Trigonal CsKRhF6 from first principles

CsKRhF6 was modelled from Cs2RhF6 (P-3m1) by replacing 50% of the Cs by K in an ordered pattern.

Structure relaxed by r2SCAN in the program VASP. Also run on that structure: the hybrid HSE06 (VASP). Relaxed separately: PBEsol (Quantum ESPRESSO) and the machine-learned potential SevenNet-0.

Computing times, on virtual CPUs of a shared Intel Xeon server
Method | k-points | One run
r2SCAN (VASP) | 6×6×7 | not given
r2SCAN (GPAW) | 6×6×7 | 9.1 min on 6 CPUs
PBEsol (Quantum ESPRESSO) | 6×6×7 | not given
OFR2 (VASP) | 6×6×7 | not given
HSE06 (VASP) | 4×4×4 | not given
SevenNet-0 | n/a | under 1 s on 1 CPU
One run is the wall time to compute the 9-atom cell from scratch, at fixed geometry with those k-points, plus any analysis of its bands, orbitals and charges, which differs between methods.

The density of states is a broadened average over interpolated bands, and can be 20% or more from the value at the Fermi level itself. The spins were started parallel, and another order may lie lower.

The crystal is trigonal (P3m1). Its primitive cell in extended XYZ format, in Å:
9
Lattice="6.0017 0 0 -3.0009 5.1976 0 0 0 4.8696" pbc="T T T"
F 1.405 0.811 3.834
F 1.624 4.403 1.095
F 4.596 0.811 3.834
F -1.624 4.403 1.095
F 3.001 3.575 3.834
F 0 1.589 1.095
Rh 0 0 0.013
K 3.001 1.733 1.259
Cs 0 3.465 3.421

Band gap (eV): r2SCAN gives 0.41, HSE06 gives 2.25, PBEsol gives 0.00
Formation energy (eV/atom): r2SCAN gives −2.454, PBEsol gives −2.217, SevenNet-0 gives −2.200
Spin moment per atom (μB): r2SCAN gives 0.11, HSE06 gives 0.11, PBEsol gives 0.11
Volume per atom (Å³): r2SCAN gives 16.88, PBEsol gives 17.34, SevenNet-0 gives 18.96
Bulk modulus (GPa): SevenNet-0 gives 13
Density of states within 0.4 eV of E_F (states/eV per atom): PBEsol gives 0.57

In r2SCAN the valence edge is mainly Rh d and F p; the conduction edge is mainly Rh d. PBEsol+DMFT in the program w2dynamics has no result, as its self-consistent loop didn't settle.

At 0 K, SevenNet-0 finds no imaginary vibration in a supercell of 72 atoms.